Relaxed structures: GeO2

In GeO2, a fraction x of the Ge atoms was replaced by Si. Every composition used one cell of 12 atoms with 4 of these sites, and the atoms and the lattice relaxed.

GeO2 (C2), relaxed in r2SCAN:
{"group": "C2", "cell": {"a": 5.175, "b": 8.783, "c": 8.564, "beta": 93.31}, "sites": [["Ge", "4c", 0.0418, 0.0005, 0.1875], ["Ge", "4c", 0.0473, 0.666, 0.3149], ["O", "2a", 0, 0.0765, 0], ["O", "2b", 0, 0.7384, 0.5], ["O", "4c", 0.0488, 0.8095, 0.8172], ["O", "4c", 0.1284, 0.1143, 0.6872], ["O", "4c", 0.1358, 0.5055, 0.7392]]}

GeO2 (C2), relaxed in PBEsol:
{"group": "C2", "cell": {"a": 5.181, "b": 8.802, "c": 8.572, "beta": 93.18}, "sites": [["Ge", "4c", 0.0412, 0.0002, 0.1875], ["Ge", "4c", 0.0464, 0.6659, 0.3148], ["O", "2a", 0, 0.0787, 0], ["O", "2b", 0, 0.7414, 0.5], ["O", "4c", 0.0508, 0.8086, 0.8194], ["O", "4c", 0.127, 0.1147, 0.6851], ["O", "4c", 0.1348, 0.5037, 0.7389]]}

SiGe3O8 (P1), relaxed in r2SCAN:
12
Lattice="2.589 -4.373 -0.0255 2.5531 4.352 0.0129 -0.4597 0.0388 8.4717" pbc="T T T"
O 2.661 -3.783 0.003
Si 0.095 0.095 1.571
O 2.208 2.889 1.634
O 1.59 0.206 2.197
O 4.268 1.029 2.432
Ge 2.625 1.531 2.632
O 2.434 2.064 4.274
O 0.369 0.927 5.8
Ge 2.047 1.387 5.825
O 2.948 -0.031 6.297
Ge 4.589 -0.069 6.9
O 2.453 2.623 6.991

SiGe3O8 (P1), relaxed in PBEsol:
12
Lattice="2.5878 -4.3811 -0.0192 2.5626 4.3663 0.0113 -0.4527 0.0307 8.4857" pbc="T T T"
O 2.65 -3.776 0.013
Si 0.097 0.086 1.576
O 2.22 2.885 1.616
O 1.603 0.188 2.2
O 4.287 1.025 2.466
Ge 2.631 1.531 2.638
O 2.433 2.096 4.279
O 0.369 0.937 5.8
Ge 2.059 1.394 5.834
O 2.955 -0.042 6.302
Ge 4.604 -0.066 6.915
O 2.479 2.627 7.014

SiGeO4 (P1), relaxed in r2SCAN:
12
Lattice="2.5585 -4.3281 -0.0064 2.5524 4.3245 0.0033 -0.4413 0.0096 8.3911" pbc="T T T"
O 2.554 -3.756 0.048
Si 0.096 0.024 1.573
O 2.226 2.785 1.598
O 1.609 0.118 2.153
O 4.267 0.941 2.515
Ge 2.617 1.449 2.633
O 2.352 1.966 4.263
O 0.504 0.979 5.83
Si 2.055 1.432 5.758
O 2.966 0.158 6.177
Ge 4.575 0.002 6.813
O 2.412 2.642 6.781

SiGeO4 (P1), relaxed in PBEsol:
12
Lattice="2.5651 -4.3401 -0.0052 2.5587 4.3364 0.0057 -0.4366 0.0109 8.409" pbc="T T T"
O 2.557 -3.754 0.05
Si 0.094 0.022 1.577
O 2.226 2.788 1.589
O 1.615 0.107 2.164
O 4.282 0.944 2.534
Ge 2.62 1.452 2.64
O 2.364 1.99 4.274
O 0.508 0.985 5.831
Si 2.068 1.438 5.773
O 2.975 0.15 6.191
Ge 4.594 0.001 6.83
O 2.432 2.645 6.809

Si3GeO8 (P1), relaxed in r2SCAN (doubtful: two programs disagree under PBEsol):
12
Lattice="2.5308 -4.3067 0.0341 2.5623 4.3251 -0.0146 -0.4024 -0.0485 8.3198" pbc="T T T"
Ge 0.084 -0.064 1.58
O 2.262 2.572 1.609
O 1.708 0.089 2.177
O 4.153 0.916 2.617
Si 2.597 1.364 2.639
O 2.251 1.853 4.134
Si 2.097 1.474 5.695
O 0.604 0.928 5.937
O 3.151 0.328 6.114
O 2.398 2.792 6.577
Si 4.61 0.06 6.748
O 2.06 -3.829 8.318

Si3GeO8 (P1), relaxed in PBEsol (doubtful: two programs disagree under PBEsol):
12
Lattice="2.5434 -4.3257 0.0356 2.5688 4.3406 -0.0121 -0.3975 -0.0472 8.3495" pbc="T T T"
Ge 0.082 -0.059 1.586
O 2.258 2.584 1.613
O 1.716 0.088 2.186
O 4.17 0.928 2.631
Si 2.605 1.373 2.649
O 2.266 1.866 4.153
Si 2.113 1.474 5.718
O 0.613 0.919 5.951
O 3.169 0.321 6.139
O 2.407 2.793 6.613
Si 4.634 0.051 6.778
O 2.08 -3.835 8.347
